Monoclinic In2AlGa5P6Bi2 from first principles

This crystal was modelled from InAl3P3Sb (R3m; itself made from AlP by substitution) by replacing 83.3% of the Al by Ga in an ordered pattern, then replacing Sb by Bi.

How was it computed?
r2SCAN: meta-GGA DFT (VASP), gave the structure
PBEsol: plane-wave DFT (VASP), relaxed for itself
PET-MAD-S 1.6: machine-learned potential, relaxed for itself

Computing times, on virtual CPUs of a shared Intel Xeon server
Method | k-points | One run
r2SCAN (VASP) | 7×4×2 | 3.8 min on 8 CPUs
PBEsol (VASP) | 7×4×2 | 3.8 min on 4 CPUs
mTASK (VASP) | 7×4×2 | 17 min on 6 CPUs
PET-MAD-S 1.6 | n/a | under 1 s on 1 CPU
One run is the wall time to compute the 16-atom cell from scratch, at fixed geometry with those k-points, plus any analysis of its bands, orbitals and charges, which differs between methods.

The formation energy's elemental references include orthorhombic P.

Where are the atoms?
The crystal is monoclinic (Pm). Its primitive cell in POSCAR format:
In2AlGa5P6Bi2
1.0
-2.0452 -3.5424 0
-6.1284 3.5382 0.0031
2.0478 -1.1823 -13.455
Ga Al P In Bi
5 1 6 2 2
Direct
0 0.9907 0.9769
0 0.2487 0.7493
0.5 0.7509 0.7495
0 0.7552 0.2656
0.5 0.2549 0.2647
0.5 0.4931 0.9742
0 0.9338 0.8021
0.5 0.4335 0.7999
0 0.1909 0.5736
0.5 0.6917 0.5738
0.5 0.9388 0.316
0 0.4386 0.3162
0.5 0.0024 0.5068
0 0.5025 0.5072
0 0.6856 0.0627
0.5 0.1888 0.0615

What does the calculation predict?
Property | Method and value
Formation energy (eV/atom) | r2SCAN gives −0.262, PBEsol gives −0.150, PET-MAD-S 1.6 gives −0.269
Volume per atom (Å³) | r2SCAN gives 24.34, PBEsol gives 24.10, PET-MAD-S 1.6 gives 24.32
Bulk modulus (GPa) | PET-MAD-S 1.6 gives 61

It has no band gap in r2SCAN. The tight-binding model GFN1-xTB has no result, as it failed a test of convergence.

What is known of its stability?
At 0 K, PET-MAD-S 1.6 finds no imaginary vibration in a supercell of 32 atoms.